Relaxed structures: MgScTi4Co6

Hydrostatic pressure was applied to MgScTi4Co6. The atoms and the lattice relaxed at each pressure.

MgScTi4Co6 (I4/mmm), spin-polarized, relaxed in PBEsol:
{"group": "I4/mmm", "cell": {"a": 4.175, "c": 18.102}, "sites": [["Co", "4d", 0, 0.5, 0.25], ["Co", "8g", 0, 0.5, 0.0958], ["Mg", "2a", 0, 0, 0], ["Sc", "2b", 0, 0, 0.5], ["Ti", "4e", 0, 0, 0.1658], ["Ti", "4e", 0, 0, 0.331]]}

MgScTi4Co6 (I4/mmm), at 5 GPa, spin-polarized, relaxed in PBEsol:
{"group": "I4/mmm", "cell": {"a": 4.129, "c": 17.925}, "sites": [["Co", "4d", 0, 0.5, 0.25], ["Co", "8g", 0, 0.5, 0.095], ["Mg", "2a", 0, 0, 0], ["Sc", "2b", 0, 0, 0.5], ["Ti", "4e", 0, 0, 0.1659], ["Ti", "4e", 0, 0, 0.3312]]}

MgScTi4Co6 (I4/mmm), at 10 GPa, spin-polarized, relaxed in PBEsol:
{"group": "I4/mmm", "cell": {"a": 4.086, "c": 17.799}, "sites": [["Co", "4d", 0, 0.5, 0.25], ["Co", "8g", 0, 0.5, 0.0944], ["Mg", "2a", 0, 0, 0], ["Sc", "2b", 0, 0, 0.5], ["Ti", "4e", 0, 0, 0.166], ["Ti", "4e", 0, 0, 0.3314]]}

MgScTi4Co6 (I4/mmm), at 15 GPa, spin-polarized, relaxed in PBEsol:
{"group": "I4/mmm", "cell": {"a": 4.057, "c": 17.623}, "sites": [["Co", "4d", 0, 0.5, 0.25], ["Co", "8g", 0, 0.5, 0.0934], ["Mg", "2a", 0, 0, 0], ["Sc", "2b", 0, 0, 0.5], ["Ti", "4e", 0, 0, 0.1659], ["Ti", "4e", 0, 0, 0.3316]]}
